Crystal record: Li2AlZn (F-43m)

This crystal was modelled from LiAl (Fd-3m) by making a 1 + 1 superlattice of Al and Zn (001) planes.

Our DFT code relaxed the cell in PBEsol, with our DFT code's soft PAW datasets, plane waves to 420 eV, Gaussian smearing of 0.1 eV. A copy was also relaxed with the machine-learned potential PET-MAD-S 1.6.

Computing times, on virtual CPUs of a shared Intel Xeon (Granite Rapids) server
Method | k-points | One run
PBEsol (our DFT code) | 12×12×12 | 16 s on 1 CPU
r2SCAN (our DFT code) | 12×12×12 | 12 s on 1 CPU
PET-MAD-S 1.6 | n/a | under 1 s on 1 CPU
One run is the wall time to compute the 4-atom cell from scratch, at fixed geometry with those k-points, plus any analysis of its bands, orbitals and charges, which differs between methods.

The plasma energy is the unscreened one, from the bands' slopes on the Fermi surface, which was sampled on a fine grid of its own, and not on the k-mesh. It is not the plasmon's energy, which is shifted by transitions between bands. Among metals that have been measured, Drude fits to optical data mostly come within 10% of such values for simple and noble metals. They are up to about 40% lower for transition metals and their compounds, and lower still for strongly correlated ones. The resistivity is only the part that phonons cause in a perfect, ordered crystal, by the Boltzmann equation with harmonic phonons and no thermal expansion. ABINIT's is scaled to our DFT code's plasma energy. In tests, half of 39 compounds measured 1.2 to 2 times PBEsol's, in part from their defects. A third measured more, carbides often several times as much, and a few somewhat less.

The crystal is cubic (F-43m). Its primitive cell in JSON:
{"lattice_angstrom": [[4.3439, 0.0, 0.0], [0.0, 4.3439, 0.0], [2.1719, 2.1719, 3.0716]], "species": ["Li", "Li", "Zn", "Al"], "fractional": [[0.75, 0.25, 0.5], [0.5, 0.5, 0.0], [0.25, 0.75, 0.5], [0.0, 0.0, 0.0]]}

At 0 K, PBEsol finds no imaginary vibration in a supercell of 108 atoms.

Method | Formation energy (eV/atom) | Volume per atom (Å³) | Resistivity from phonons at 300 K (mean over directions), in μΩ cm | Drude plasma energy (mean over directions), in eV
PBEsol | −0.222 | 14.49 | 6.04 | 7.14
PET-MAD-S 1.6 | −0.236 | 14.74 | n/a | n/a

It has no band gap in PBEsol, and the states at the Fermi level are mainly Al p.

A sample of this composition has been made, with a cell that fits Fd-3m (Dmytriv, 2023).